Relaxed structures: Ag2Sn2SiGeSe8

Biaxial strain was applied to Ag2Sn2SiGeSe8 in the (010) plane. Positive strain is tensile. Indices refer to the conventional cell of the ordered crystal (C2). On the tetragonal axes of the simpler crystal in which Ge and Si aren't told apart, (010) is of the type {001}. The atoms and the rest of the lattice relaxed, so that the only stress is the imposed one.

Ag2Sn2SiGeSe8 (C2), unstable to distortion according to a learned potential, relaxed in r2SCAN:
{"group": "C2", "cell": {"a": 8.866, "b": 10.537, "c": 8.84, "beta": 90.11}, "sites": [["Ag", "4c", 0.243, 0.7499, 0.7497], ["Ge", "2b", 0, 0.4969, 0.5], ["Se", "4c", 0.0036, 0.6035, 0.736], ["Se", "4c", 0.0118, 0.1065, 0.2266], ["Se", "4c", 0.2262, 0.9005, 0.9887], ["Se", "4c", 0.2356, 0.3901, 0.4964], ["Si", "2a", 0, 0.003, 0], ["Sn", "4c", 0.248, 0.2496, 0.7563]]}

Ag2Sn2SiGeSe8 (C2), -1% biaxial strain in the (010) plane, relaxed in r2SCAN:
{"group": "C2", "cell": {"a": 8.791, "b": 10.687, "c": 8.742, "beta": 90.18}, "sites": [["Ag", "4c", 0.243, 0.7497, 0.7496], ["Ge", "2b", 0, 0.4971, 0.5], ["Se", "4c", 0.0035, 0.6034, 0.7378], ["Se", "4c", 0.0125, 0.1056, 0.2287], ["Se", "4c", 0.2277, 0.9013, 0.9881], ["Se", "4c", 0.2371, 0.3907, 0.4967], ["Si", "2a", 0, 0.0029, 0], ["Sn", "4c", 0.2475, 0.2494, 0.7569]]}

Ag2Sn2SiGeSe8 (C2), -1% biaxial strain in the (010) plane, relaxed in PBEsol:
{"group": "C2", "cell": {"a": 8.544, "b": 10.725, "c": 8.526, "beta": 90.06}, "sites": [["Ag", "4c", 0.2401, 0.7499, 0.7487], ["Ge", "2b", 0, 0.4962, 0.5], ["Se", "4c", 0.005, 0.5997, 0.7468], ["Se", "4c", 0.0168, 0.1033, 0.2367], ["Se", "4c", 0.2363, 0.9047, 0.9831], ["Se", "4c", 0.2468, 0.3927, 0.495], ["Si", "2a", 0, 0.0035, 0], ["Sn", "4c", 0.2466, 0.2498, 0.759]]}

Ag2Sn2SiGeSe8 (C2), -2% biaxial strain in the (010) plane, relaxed in r2SCAN:
{"group": "C2", "cell": {"a": 8.702, "b": 10.839, "c": 8.654, "beta": 90.18}, "sites": [["Ag", "4c", 0.2418, 0.7497, 0.7493], ["Ge", "2b", 0, 0.4968, 0.5], ["Se", "4c", 0.0029, 0.6028, 0.7395], ["Se", "4c", 0.0134, 0.1051, 0.2305], ["Se", "4c", 0.2294, 0.9022, 0.987], ["Se", "4c", 0.2389, 0.3907, 0.4974], ["Si", "2a", 0, 0.0031, 0], ["Sn", "4c", 0.2469, 0.2495, 0.758]]}

Ag2Sn2SiGeSe8 (C2), -2% biaxial strain in the (010) plane, relaxed in PBEsol:
{"group": "C2", "cell": {"a": 8.457, "b": 10.871, "c": 8.44, "beta": 90.06}, "sites": [["Ag", "4c", 0.239, 0.7499, 0.7485], ["Ge", "2b", 0, 0.4958, 0.5], ["Se", "4c", 0.0045, 0.5992, 0.7486], ["Se", "4c", 0.0174, 0.1032, 0.2385], ["Se", "4c", 0.2381, 0.9056, 0.982], ["Se", "4c", 0.2488, 0.3925, 0.4959], ["Si", "2a", 0, 0.0038, 0], ["Sn", "4c", 0.2463, 0.2498, 0.7603]]}

Ag2Sn2SiGeSe8 (C2), -3% biaxial strain in the (010) plane, relaxed in r2SCAN:
{"group": "C2", "cell": {"a": 8.613, "b": 10.989, "c": 8.565, "beta": 90.18}, "sites": [["Ag", "4c", 0.2396, 0.7497, 0.749], ["Ge", "2b", 0, 0.496, 0.5], ["Se", "4c", 0.002, 0.6018, 0.7412], ["Se", "4c", 0.0144, 0.1054, 0.2323], ["Se", "4c", 0.231, 0.9035, 0.9856], ["Se", "4c", 0.2408, 0.3902, 0.4985], ["Si", "2a", 0, 0.0038, 0], ["Sn", "4c", 0.2465, 0.2494, 0.7597]]}

Ag2Sn2SiGeSe8 (C2), -3% biaxial strain in the (010) plane, relaxed in PBEsol:
{"group": "C2", "cell": {"a": 8.371, "b": 11.013, "c": 8.353, "beta": 90.06}, "sites": [["Ag", "4c", 0.2385, 0.7499, 0.7485], ["Ge", "2b", 0, 0.4956, 0.5], ["Se", "4c", 0.0042, 0.599, 0.7505], ["Se", "4c", 0.0177, 0.1029, 0.2405], ["Se", "4c", 0.24, 0.9062, 0.9813], ["Se", "4c", 0.2491, 0.8925, 0.5036], ["Si", "2a", 0, 0.0039, 0], ["Sn", "4c", 0.2462, 0.2498, 0.7613]]}

Ag2Sn2SiGeSe8 (C2), -3% biaxial strain in the (010) plane, other dimensions held, relaxed in r2SCAN:
{"group": "C2", "cell": {"a": 8.613, "b": 10.533, "c": 8.565, "beta": 90.18}, "sites": [["Ag", "4c", 0.2415, 0.7497, 0.7486], ["Ge", "2b", 0, 0.4965, 0.5], ["Se", "4c", 0.0034, 0.5992, 0.745], ["Se", "4c", 0.014, 0.1023, 0.2359], ["Se", "4c", 0.2341, 0.9049, 0.9866], ["Se", "4c", 0.2451, 0.3947, 0.4967], ["Si", "2a", 0, 0.0032, 0], ["Sn", "4c", 0.2469, 0.2495, 0.7576]]}

Ag2Sn2SiGeSe8 (C2), -3% biaxial strain in the (010) plane, other dimensions held, relaxed in PBEsol:
{"group": "C2", "cell": {"a": 8.371, "b": 10.577, "c": 8.353, "beta": 90.06}, "sites": [["Ag", "4c", 0.2397, 0.7497, 0.7476], ["Ge", "2b", 0, 0.4962, 0.5], ["Se", "4c", 0.0039, 0.5967, 0.754], ["Se", "4c", 0.0181, 0.0986, 0.2447], ["Se", "4c", 0.2434, 0.9083, 0.9818], ["Se", "4c", 0.2445, 0.8971, 0.5046], ["Si", "2a", 0, 0.0033, 0], ["Sn", "4c", 0.2449, 0.2499, 0.7595]]}
